Computed properties of SrPbZrSnO6 (Pm)

SrPbZrSnO6 was derived from Pb2ZrTiO6 (Pmm2; itself made from PbTiO3 by substitution) by replacing 50% of the Pb by Sr in an ordered pattern, then replacing Ti by Sn.

Method
Structure relaxed by PBE in the program VASP. Also run on that structure: r2SCAN (VASP). Relaxed separately: the machine-learned potential SevenNet-l3i5.

Computing times, on virtual CPUs of a shared server
Method | k-points | One run
PBE (VASP) | 6×3×6 | 3.2 min on 1 CPU
r2SCAN (VASP) | 6×3×6 | 3.3 min on 2 CPUs
SevenNet-l3i5 | n/a | under 1 s on 1 CPU
One run is the wall time to compute the 10-atom cell from scratch, at fixed geometry with those k-points, plus any analysis of its bands, orbitals and charges, which differs between methods.

A machine-learned potential finds that this structure, once disturbed, distorts and gains at least 23 meV per atom. Spin-orbit coupling is left out of the properties listed below, though the crystal holds Pb.

Properties
Property | PBE | SevenNet-l3i5 | r2SCAN
Band gap (eV) | 2.36 | n/a | 2.93
Formation energy (eV/atom) | −2.342 | −2.300 | n/a
Volume per atom (Å³) | 14.48 | 14.60 | n/a
Bulk modulus (GPa) | n/a | 126 | n/a

In PBE the gap is indirect; the valence edge is mainly O p.

Stability
At 0 K, SevenNet-l3i5 finds it unstable, with imaginary vibration in a supercell of 40 atoms (down to 114i cm⁻¹).

Structure
{"space_group": "Pm (No. 6)", "abc_angstrom": [4.206, 4.155, 8.283], "angles": [90, 90.17, 90], "sites": [["O", "1a", 0.505, 0, 0.9982], ["O", "1b", 0.4742, 0.5, 0.2518], ["O", "1b", 0.9705, 0.5, 0.0155], ["O", "1a", 0.501, 0, 0.5003], ["O", "1b", 0.5088, 0.5, 0.7465], ["O", "1b", 0.9669, 0.5, 0.4822], ["Sn", "1b", 0.4543, 0.5, 0.4986], ["Zr", "1b", 0.448, 0.5, 0.0039], ["Sr", "1a", 0.927, 0, 0.255], ["Pb", "1a", 0.8639, 0, 0.7479]]}